Relaxed structures: GeO2

One point defect at a time was put into GeO2: O vacancy; Ge vacancy; He interstitial. The perfect cell has 24 atoms. Its lattice was held, and the atoms relaxed.

A neutral O vacancy in GeO2 (I-42d), 24-atom cell, relaxed in r2SCAN (VASP):
23
Lattice="5.0493 -5.0493 0 -5.0493 -5.0493 0 0 5.0493 -7.5292" pbc="T T T"
Ge -0.063 -4.799 -7.311
O -0.753 -1.353 -6.661
O 0.716 1.262 -6.588
O 4.297 -1.172 -6.515
Ge -0.063 -2.775 -5.866
Ge 0.02 2.567 -5.647
O 1.314 -2.075 -5.022
O -1.265 -3.335 -4.703
O -3.72 -1.739 -4.75
O -1.175 1.802 -4.623
Ge 2.468 -2.589 -3.817
Ge -2.487 -2.51 -3.774
O 1.753 -3.867 -2.864
O -3.297 -3.707 -2.783
O -1.712 -1.262 -2.823
O 3.003 -1.262 -2.823
Ge 2.562 -5.064 -1.873
Ge -2.581 -4.985 -1.83
O -1.175 -4.327 -1.024
O 1.329 -5.835 -0.897
O 3.784 -4.239 -0.944
O -3.735 -5.499 -0.625
Ge 0.02 -5.092 0

A neutral O vacancy in GeO2 (I-42d), 24-atom cell, relaxed in PBEsol (VASP):
23
Lattice="5.0686 -5.0686 0 -5.0686 -5.0686 0 0 5.0686 -7.4928" pbc="T T T"
Ge -0.062 -4.824 -7.275
O -0.763 -1.357 -6.633
O 0.73 1.267 -6.556
O 4.306 -1.177 -6.479
Ge -0.062 -2.779 -5.837
Ge 0.02 2.574 -5.618
O 1.321 -2.066 -5.001
O -1.27 -3.355 -4.68
O -3.737 -1.74 -4.724
O -1.183 1.797 -4.603
Ge 2.479 -2.596 -3.8
Ge -2.497 -2.521 -3.754
O 1.75 -3.878 -2.852
O -3.318 -3.725 -2.768
O -1.712 -1.267 -2.81
O 3.035 -1.267 -2.81
Ge 2.571 -5.082 -1.866
Ge -2.59 -5.007 -1.819
O -1.183 -4.331 -1.016
O 1.332 -5.863 -0.895
O 3.799 -4.248 -0.94
O -3.748 -5.537 -0.618
Ge 0.02 -5.109 -0.001

A neutral O vacancy in GeO2 (I-42d), 24-atom cell, relaxed in rev-vdW-DF2 (CP2K):
23
Lattice="5.0452 -5.0452 0 -5.0452 -5.0452 0 0 5.0452 -7.5087" pbc="T T T"
Ge 0.023 -0.033 -7.508
Ge -0.056 -4.811 -7.301
O -0.817 -1.342 -6.65
O 0.808 1.261 -6.57
O 4.228 -1.18 -6.49
Ge -0.056 -2.757 -5.839
Ge 0.023 2.555 -5.632
O 1.311 -1.962 -4.993
O -1.271 -3.398 -4.687
O -3.73 -1.678 -4.717
O -1.191 1.714 -4.642
Ge 2.478 -2.575 -3.807
Ge -2.487 -2.512 -3.756
O 1.689 -3.856 -2.866
O -3.357 -3.712 -2.766
O -1.648 -1.261 -2.816
O 3.139 -1.261 -2.816
Ge 2.559 -5.056 -1.875
Ge -2.567 -4.992 -1.824
O -1.191 -4.237 -0.99
O 1.315 -5.889 -0.914
O 3.774 -4.17 -0.945
O -3.734 -5.606 -0.638

A neutral He interstitial in GeO2 (I-42d), 24-atom cell, relaxed in r2SCAN (VASP):
{"group": "I-4", "cell": {"a": 7.141, "c": 15.058}, "sites": [["Ge", "4e", 0, 0, 0.2504], ["Ge", "4f", 0, 0.5, 0.0016], ["Ge", "8g", 0.2483, 0.7486, 0.8756], ["He", "2c", 0, 0.5, 0.25], ["O", "8g", 0.0492, 0.299, 0.0635], ["O", "8g", 0.0497, 0.3007, 0.5612], ["O", "8g", 0.0499, 0.7996, 0.812], ["O", "8g", 0.0506, 0.8039, 0.3148]]}

A neutral He interstitial in GeO2 (I-42d), 24-atom cell, relaxed in PBEsol (VASP):
{"group": "I-4", "cell": {"a": 7.168, "c": 14.986}, "sites": [["Ge", "4e", 0, 0, 0.2503], ["Ge", "4f", 0, 0.5, 0.0016], ["Ge", "8g", 0.2483, 0.7486, 0.8755], ["He", "2c", 0, 0.5, 0.25], ["O", "8g", 0.0486, 0.2982, 0.0635], ["O", "8g", 0.0488, 0.2999, 0.5613], ["O", "8g", 0.049, 0.7987, 0.812], ["O", "8g", 0.0498, 0.803, 0.3147]]}
